Relaxed structures: YTaO4

In YTaO4, one Ta atom in 4 was replaced by V, Mn or Au. All runs used one cell of 24 atoms, in which the atoms and the lattice relaxed.

V substituting for Ta in YTaO4 (P2/c), 1 in 4, relaxed in HSE06:
24
Lattice="4.4765 0 5.2354 -5.0665 5.4466 0 -5.0665 -5.4466 0" pbc="T T T"
O -6.414 2.392 0.049
O -6.37 -3.091 0.073
O -8.919 0.471 0.515
O -3.888 0.475 0.525
Ta -2.697 -3.768 1.334
Y -5.214 -1.318 1.309
Y -0.147 -1.261 1.309
Ta -2.664 1.679 1.284
O -6.54 0.475 2.093
O -1.509 0.471 2.102
O -4.058 -3.091 2.545
O -4.014 2.392 2.569
O -1.667 3.072 2.649
O -1.744 -2.343 2.709
O 0.91 -0.455 3.145
O -4.03 -0.57 3.176
V -2.976 -1.635 3.927
Y -0.418 1.308 3.903
Ta -2.976 3.785 3.927
Y -5.534 1.308 3.95
O -1.922 -0.57 4.678
O 3.272 -0.455 4.708
O 0.859 3.103 5.145
O 0.782 -2.374 5.204

V substituting for Ta in YTaO4 (P2/c), 1 in 4, relaxed in PBEsol:
24
Lattice="4.4583 0 5.2117 -5.0585 5.4034 0.0109 -5.0585 -5.4034 0.0109" pbc="T T T"
O -6.362 -3.046 0.086
O -6.394 2.383 0.078
O -8.913 0.445 0.537
O -3.887 0.443 0.531
Ta -2.692 -3.743 1.338
Y -5.209 -1.311 1.317
Y -0.15 -1.262 1.306
Ta -2.666 1.66 1.284
O -6.53 0.443 2.102
O -1.504 0.445 2.096
O -4.055 -3.046 2.547
O -4.023 2.383 2.555
O -1.728 -2.338 2.713
O -1.66 3.032 2.66
O 0.901 -0.425 3.131
O -4.05 -0.532 3.179
V -2.979 -1.625 3.922
Y -5.526 1.299 3.948
Y -0.433 1.299 3.897
Ta -2.979 3.761 3.922
O -1.909 -0.532 4.666
O 3.258 -0.425 4.692
O 0.828 3.065 5.121
O 0.76 -2.371 5.174

V substituting for Ta in YTaO4 (P2/c), 1 in 4, relaxed in r2SCAN:
24
Lattice="4.4849 0 5.2526 -5.072 5.4396 -0.0034 -5.072 -5.4396 -0.0034" pbc="T T T"
O -6.376 -3.079 0.079
O -6.415 2.393 0.061
O -8.926 0.457 0.509
O -3.886 0.46 0.519
Ta -2.699 -3.773 1.335
Y -5.219 -1.318 1.309
Y -0.147 -1.269 1.312
Ta -2.666 1.667 1.286
O -6.552 0.46 2.099
O -1.511 0.457 2.108
O -4.062 -3.079 2.539
O -4.023 2.393 2.557
O -1.735 -2.346 2.726
O -1.662 3.06 2.671
O 0.918 -0.441 3.148
O -4.042 -0.545 3.178
V -2.976 -1.627 3.935
Y -0.421 1.307 3.917
Ta -2.976 3.789 3.935
Y -5.531 1.307 3.954
O -1.91 -0.545 4.693
O 3.273 -0.441 4.729
O 0.854 3.094 5.148
O 0.782 -2.379 5.203

V substituting for Ta in YTaO4 (P2/c), 1 in 4, relaxed in r2SCAN+rVV10:
24
Lattice="4.4749 0 5.2406 -5.0605 5.4104 -0.0035 -5.0605 -5.4104 -0.0035" pbc="T T T"
O -6.36 -3.055 0.083
O -6.398 2.382 0.067
O -8.906 0.444 0.505
O -3.876 0.445 0.514
Ta -2.694 -3.758 1.332
Y -5.207 -1.313 1.306
Y -0.146 -1.267 1.309
Ta -2.659 1.652 1.283
O -6.538 0.445 2.098
O -1.508 0.444 2.107
O -4.054 -3.055 2.529
O -4.016 2.382 2.544
O -1.726 -2.338 2.726
O -1.656 3.039 2.671
O 0.92 -0.427 3.135
O -4.033 -0.529 3.168
V -2.969 -1.613 3.926
Y -5.517 1.301 3.942
Y -0.422 1.301 3.91
Ta -2.969 3.775 3.926
O -1.906 -0.529 4.684
O 3.262 -0.427 4.724
O 0.848 3.072 5.13
O 0.778 -2.372 5.185

Mn substituting for Ta in YTaO4 (P2/c), 1 in 4, spin-polarized, relaxed in HSE06:
24
Lattice="4.4594 0 5.2145 -5.0566 5.4385 0.0081 -5.0566 -5.4385 0.0081" pbc="T T T"
O -6.388 -3.073 0.037
O -6.391 2.404 0.081
O -3.892 0.475 0.523
O -8.923 0.478 0.564
Ta -2.688 -3.76 1.347
Y -5.206 -1.302 1.314
Y -0.149 -1.247 1.306
Ta -2.667 1.679 1.272
O -6.52 0.475 2.104
O -1.489 0.478 2.064
O -4.02 2.404 2.547
O -4.024 -3.073 2.59
O -1.668 3.054 2.644
O -1.739 -2.339 2.72
O 0.901 -0.451 3.145
O -3.993 -0.558 3.167
Mn -2.976 -1.698 3.921
Y -0.454 1.287 3.892
Ta -2.976 3.776 3.921
Y -5.499 1.287 3.95
O -1.96 -0.558 4.675
O 3.259 -0.451 4.681
O 0.843 3.099 5.114
O 0.772 -2.384 5.19

Mn substituting for Ta in YTaO4 (P2/c), 1 in 4, spin-polarized, relaxed in PBEsol:
24
Lattice="4.4418 0 5.187 -5.0513 5.3977 0.0207 -5.0513 -5.3977 0.0207" pbc="T T T"
O -6.384 -3.033 0.048
O -6.375 2.395 0.107
O -3.898 0.443 0.534
O -8.922 0.457 0.59
Y -5.204 -1.302 1.323
Y -0.152 -1.247 1.302
Ta -2.676 1.665 1.273
Ta -2.68 -3.733 1.352
O -6.51 0.443 2.111
O -1.485 0.457 2.055
O -4.033 2.395 2.538
O -4.023 -3.033 2.597
O -1.666 3.021 2.65
O -1.726 -2.333 2.718
O 0.89 -0.421 3.132
O -4.013 -0.529 3.176
Mn -2.983 -1.694 3.916
Y -5.495 1.279 3.948
Y -0.471 1.279 3.884
Ta -2.983 3.754 3.916
O -1.952 -0.529 4.656
O 3.247 -0.421 4.659
O 0.812 3.065 5.094
O 0.751 -2.377 5.162

Mn substituting for Ta in YTaO4 (P2/c), 1 in 4, spin-polarized, relaxed in r2SCAN:
24
Lattice="4.4667 0 5.2279 -5.0638 5.4322 0.0073 -5.0638 -5.4322 0.0073" pbc="T T T"
O -6.396 -3.064 0.045
O -6.395 2.403 0.092
O -3.894 0.459 0.522
O -8.933 0.468 0.563
Ta -2.688 -3.762 1.35
Y -5.213 -1.306 1.316
Y -0.149 -1.253 1.309
Ta -2.674 1.671 1.275
O -6.532 0.459 2.11
O -1.493 0.468 2.069
O -4.031 2.403 2.54
O -4.03 -3.064 2.588
O -1.73 -2.342 2.732
O -1.668 3.047 2.662
O 0.907 -0.437 3.148
O -4.007 -0.539 3.175
Mn -2.98 -1.694 3.93
Y -0.459 1.287 3.905
Ta -2.98 3.781 3.93
Y -5.5 1.287 3.955
O -1.952 -0.539 4.686
O 3.261 -0.437 4.697
O 0.835 3.091 5.121
O 0.772 -2.385 5.191

Mn substituting for Ta in YTaO4 (P2/c), 1 in 4, spin-polarized, relaxed in r2SCAN+rVV10:
24
Lattice="4.4571 0 5.2163 -5.0526 5.4053 0.007 -5.0526 -5.4053 0.007" pbc="T T T"
O -6.38 -3.042 0.046
O -6.378 2.393 0.097
O -3.885 0.446 0.517
O -8.913 0.456 0.559
Ta -2.682 -3.748 1.347
Y -5.202 -1.303 1.313
Y -0.149 -1.252 1.306
Ta -2.668 1.657 1.271
O -6.518 0.446 2.109
O -1.49 0.456 2.067
O -4.025 2.393 2.529
O -4.023 -3.042 2.58
O -1.723 -2.331 2.729
O -1.662 3.027 2.661
O 0.909 -0.424 3.136
O -3.997 -0.525 3.165
Mn -2.973 -1.683 3.921
Y -5.485 1.281 3.945
Y -0.461 1.281 3.897
Ta -2.973 3.768 3.921
O -1.948 -0.525 4.677
O 3.251 -0.424 4.692
O 0.83 3.074 5.106
O 0.768 -2.378 5.174

Au substituting for Ta in YTaO4 (P2/c), 1 in 4, relaxed in HSE06:
24
Lattice="4.4952 0 5.2984 -5.0806 5.5686 -0.0059 -5.0806 -5.5686 -0.0059" pbc="T T T"
O -3.683 -2.391 0.045
O -3.609 3.336 0.197
O -3.929 0.576 0.514
O -8.983 0.592 0.62
Ta -2.632 -3.802 1.335
Y -5.227 -1.27 1.317
Y -0.146 -1.182 1.323
Ta -2.741 1.767 1.305
O -1.471 0.592 2.014
O -6.525 0.576 2.12
O -1.764 -2.233 2.443
O -1.69 3.177 2.596
O -4.009 2.373 2.689
O -3.968 -3.25 2.797
O -4.117 -0.558 3.119
O 0.894 -0.548 3.217
Y -0.541 1.16 3.945
Au -2.979 -1.912 3.966
Y -5.418 1.16 3.988
Ta -2.979 3.82 3.966
O 3.308 -0.548 4.727
O -1.842 -0.558 4.813
O -1.991 -3.25 5.135
O -1.949 2.373 5.243

Au substituting for Ta in YTaO4 (P2/c), 1 in 4, relaxed in PBEsol:
24
Lattice="4.4576 0 5.2523 -5.0905 5.4587 0.0385 -5.0905 -5.4587 0.0385" pbc="T T T"
O -6.423 2.378 0.065
O -3.679 3.21 0.158
O -3.944 0.493 0.539
O -9.007 0.53 0.68
Ta -2.633 -3.758 1.346
Y -0.158 -1.194 1.323
Ta -2.774 1.701 1.338
Y -5.249 -1.293 1.361
O -1.49 0.53 2.043
O -6.553 0.493 2.184
O -1.728 -2.249 2.526
O -4.075 2.378 2.657
O -1.703 3.074 2.669
O -4.01 -3.159 2.751
O -4.145 -0.479 3.12
O 0.872 -0.473 3.197
Y -0.566 1.195 3.949
Au -3.02 -1.85 3.987
Y -5.474 1.195 4.026
Ta -3.02 3.773 3.987
O 3.269 -0.473 4.7
O -1.895 -0.479 4.855
O -2.03 -3.159 5.224
O 0.754 -2.385 5.267

Au substituting for Ta in YTaO4 (P2/c), 1 in 4, relaxed in r2SCAN:
24
Lattice="4.4828 0 5.2849 -5.1043 5.5059 0.026 -5.1043 -5.5059 0.026" pbc="T T T"
O -3.707 -2.389 0.019
O -6.455 2.379 0.034
O -3.683 3.244 0.161
O -3.944 0.519 0.535
O -9.022 0.551 0.659
Ta -2.642 -3.785 1.345
Y -0.155 -1.195 1.328
Ta -2.773 1.721 1.336
Y -5.26 -1.296 1.354
O -1.497 0.551 2.049
O -6.575 0.519 2.172
O -1.732 -2.261 2.52
O -4.065 2.379 2.673
O -1.708 3.117 2.663
O -4.013 -3.192 2.761
O -4.151 -0.503 3.132
O 0.889 -0.497 3.212
Au -3.018 -1.872 3.996
Y -5.482 1.199 4.028
Y -0.554 1.199 3.964
Ta -3.018 3.803 3.996
O 3.283 -0.497 4.728
O -1.886 -0.503 4.861
O -2.024 -3.192 5.231

Au substituting for Ta in YTaO4 (P2/c), 1 in 4, relaxed in r2SCAN+rVV10:
24
Lattice="4.4657 0 5.2633 -5.0977 5.4567 0.0368 -5.0977 -5.4567 0.0368" pbc="T T T"
O -6.439 2.373 0.067
O -3.704 3.193 0.137
O -3.938 0.489 0.537
O -9.009 0.527 0.666
Ta -2.64 -3.764 1.345
Y -0.158 -1.197 1.325
Ta -2.774 1.693 1.341
Y -5.256 -1.297 1.362
O -1.502 0.527 2.058
O -6.574 0.489 2.187
O -1.71 -2.264 2.55
O -4.015 -3.153 2.74
O -4.072 2.373 2.657
O -1.707 3.08 2.677
O -4.142 -0.478 3.124
O 0.885 -0.468 3.197
Au -3.023 -1.848 3.994
Y -5.49 1.21 4.028
Y -0.555 1.21 3.959
Ta -3.023 3.78 3.994
O 3.265 -0.468 4.716
O -1.904 -0.478 4.863
O -2.031 -3.153 5.247
O 0.759 -2.377 5.273
